Relaxed structures: MgZn3Se3Te

In MgZn3Se3Te, every Zn atom was replaced by Mn, Cd or Hg. Each began in the structure of MgZn3Se3Te, and the atoms and the lattice relaxed within its symmetry.

MgZn3Se3Te (P3m1), relaxed in AM05 (SIESTA):
{"group": "P3m1", "cell": {"a": 4.167, "c": 13.599}, "sites": [["Mg", "1a", 0, 0, 0.7457], ["Se", "1a", 0, 0, 0.444], ["Se", "1a", 0, 0, 0.9371], ["Se", "1c", "2/3", "1/3", 0.6809], ["Te", "1c", "2/3", "1/3", 0.1887], ["Zn", "1a", 0, 0, 0.2624], ["Zn", "1c", "2/3", "1/3", 0.4989], ["Zn", "1c", "2/3", "1/3", 0.9924]]}

MgMn3Se3Te (P3m1), spin-polarized, not the ground state, relaxed in PBEsol (our DFT code):
{"group": "P3m1", "cell": {"a": 4.219, "c": 13.689}, "sites": [["Mg", "1a", 0, 0, 0.7448], ["Mn", "1a", 0, 0, 0.2654], ["Mn", "1c", "2/3", "1/3", 0.502], ["Mn", "1c", "2/3", "1/3", 0.9857], ["Se", "1a", 0, 0, 0.4482], ["Se", "1a", 0, 0, 0.9338], ["Se", "1c", "2/3", "1/3", 0.6852], ["Te", "1c", "2/3", "1/3", 0.185]]}

MgMn3Se3Te (P3m1), spin-polarized, not the ground state, relaxed in HSE06 (our DFT code):
{"group": "P3m1", "cell": {"a": 4.303, "c": 13.937}, "sites": [["Mg", "1a", 0, 0, 0.7444], ["Mn", "1a", 0, 0, 0.2642], ["Mn", "1c", "2/3", "1/3", 0.5044], ["Mn", "1c", "2/3", "1/3", 0.9847], ["Se", "1a", 0, 0, 0.4489], ["Se", "1a", 0, 0, 0.9299], ["Se", "1c", "2/3", "1/3", 0.689], ["Te", "1c", "2/3", "1/3", 0.1846]]}

MgCd3Se3Te (P3m1), relaxed in r2SCAN (our DFT code):
{"group": "P3m1", "cell": {"a": 4.386, "c": 14.284}, "sites": [["Cd", "1a", 0, 0, 0.2627], ["Cd", "1c", "2/3", "1/3", 0.508], ["Cd", "1c", "2/3", "1/3", 0.9846], ["Mg", "1a", 0, 0, 0.7439], ["Se", "1a", 0, 0, 0.4484], ["Se", "1a", 0, 0, 0.9247], ["Se", "1c", "2/3", "1/3", 0.6944], ["Te", "1c", "2/3", "1/3", 0.1833]]}

MgCd3Se3Te (P3m1), relaxed in HSE06 (our DFT code):
{"group": "P3m1", "cell": {"a": 4.393, "c": 14.293}, "sites": [["Cd", "1a", 0, 0, 0.2624], ["Cd", "1c", "2/3", "1/3", 0.5078], ["Cd", "1c", "2/3", "1/3", 0.9847], ["Mg", "1a", 0, 0, 0.7441], ["Se", "1a", 0, 0, 0.4483], ["Se", "1a", 0, 0, 0.925], ["Se", "1c", "2/3", "1/3", 0.6943], ["Te", "1c", "2/3", "1/3", 0.1835]]}

MgHg3Se3Te (P3m1), relaxed in HSE06 (our DFT code):
{"group": "P3m1", "cell": {"a": 4.409, "c": 14.332}, "sites": [["Hg", "1a", 0, 0, 0.2612], ["Hg", "1c", "2/3", "1/3", 0.5084], ["Hg", "1c", "2/3", "1/3", 0.9857], ["Mg", "1a", 0, 0, 0.7437], ["Se", "1a", 0, 0, 0.4473], ["Se", "1a", 0, 0, 0.9247], ["Se", "1c", "2/3", "1/3", 0.6955], ["Te", "1c", "2/3", "1/3", 0.1835]]}

MgHg3Se3Te (P3m1), relaxed in AM05 (SIESTA):
{"group": "P3m1", "cell": {"a": 4.445, "c": 14.203}, "sites": [["Hg", "1a", 0, 0, 0.2591], ["Hg", "1c", "2/3", "1/3", 0.5077], ["Hg", "1c", "2/3", "1/3", 0.9831], ["Mg", "1a", 0, 0, 0.7439], ["Se", "1a", 0, 0, 0.4482], ["Se", "1a", 0, 0, 0.9274], ["Se", "1c", "2/3", "1/3", 0.6968], ["Te", "1c", "2/3", "1/3", 0.1839]]}

MgCd3Se3Te (P3m1), held on the lattice of MgZn3Se3Te, relaxed in r2SCAN (our DFT code):
{"group": "P3m1", "cell": {"a": 4.134, "c": 13.557}, "sites": [["Cd", "1a", 0, 0, 0.2654], ["Cd", "1c", "2/3", "1/3", 0.5111], ["Cd", "1c", "2/3", "1/3", 0.9831], ["Mg", "1a", 0, 0, 0.741], ["Se", "1a", 0, 0, 0.4502], ["Se", "1a", 0, 0, 0.9212], ["Se", "1c", "2/3", "1/3", 0.6978], ["Te", "1c", "2/3", "1/3", 0.1801]]}

MgCd3Se3Te (P3m1), held on the lattice of MgZn3Se3Te, relaxed in HSE06 (our DFT code):
{"group": "P3m1", "cell": {"a": 4.155, "c": 13.604}, "sites": [["Cd", "1a", 0, 0, 0.2649], ["Cd", "1c", "2/3", "1/3", 0.5107], ["Cd", "1c", "2/3", "1/3", 0.9832], ["Mg", "1a", 0, 0, 0.7414], ["Se", "1a", 0, 0, 0.45], ["Se", "1a", 0, 0, 0.9219], ["Se", "1c", "2/3", "1/3", 0.6974], ["Te", "1c", "2/3", "1/3", 0.1805]]}
